SrAu3Al2 (P6/mmm)

SrAu3Al2 was modelled from SrAg3Al2 (P6/mmm) by replacing Ag by Au.

r2SCAN: meta-GGA DFT (our DFT code), gave the structure
HSE06: hybrid DFT (our DFT code), relaxed for itself
PBEsol: plane-wave DFT (our DFT code), relaxed for itself
SevenNet-0: machine-learned potential, relaxed for itself

Computing times, on virtual CPUs of a shared AMD EPYC server
Method | k-points | One run
r2SCAN (our DFT code) | 8×8×10 | 39 s on 1 CPU
r2SCAN (VASP) | 8×8×10 | not given
PBEsol (our DFT code) | 8×8×10 | 32 s on 1 CPU
MS-PBEl (VASP) | 8×8×10 | not given
r2SCAN+SOC (our DFT code) | 8×8×10 | 81 s on 1 CPU
HSE06 (our DFT code) | 7×7×8 | 35 s on 6 CPUs
SevenNet-0 | n/a | under 1 s on 1 CPU
One run is the wall time to compute the 6-atom cell from scratch, at fixed geometry with those k-points, plus any analysis of its bands, orbitals and charges, which differs between methods.

A machine-learned potential finds that this structure, once disturbed, distorts and gains at least 14 meV per atom. r2SCAN: This metal's shear constants change too much with the k-mesh or smearing to give. HSE06 tends to make a metal's bands too wide and its moments too large, so a GGA is often nearer to measurement. The density of states is a broadened average over interpolated bands, and can be 20% or more from the value at the Fermi level itself.

The crystal is hexagonal, P6/mmm (No. 191), with a = 5.967 Å, c = 3.962 Å. Its sites are Al 2c (1/3, 2/3, 0); Sr 1a (0, 0, 0); Au 3g (0, 1/2, 1/2).

Formation energy (eV/atom): r2SCAN gives −0.609, HSE06 gives −0.564, PBEsol gives −0.590, SevenNet-0 gives −0.612
Volume per atom (Å³): r2SCAN gives 20.36, HSE06 gives 20.39, PBEsol gives 19.98, SevenNet-0 gives 21.26
Bulk modulus (GPa): r2SCAN gives 91, HSE06 gives 90, PBEsol gives 92, SevenNet-0 gives 87
Density of states at E_F (states/eV per atom): r2SCAN gives 0.35, HSE06 gives 0.40, PBEsol gives 0.37
Highest phonon at Γ (cm⁻¹): HSE06 gives 299, PBEsol gives 322, SevenNet-0 gives 267

It has no band gap in r2SCAN. It has none in HSE06 either. With 11×11×13 k-points in place of 8×8×10, r2SCAN gives a density of states at E_F of 0.39 states/eV per atom.

At 0 K, PBEsol finds no imaginary vibration at the zone centre.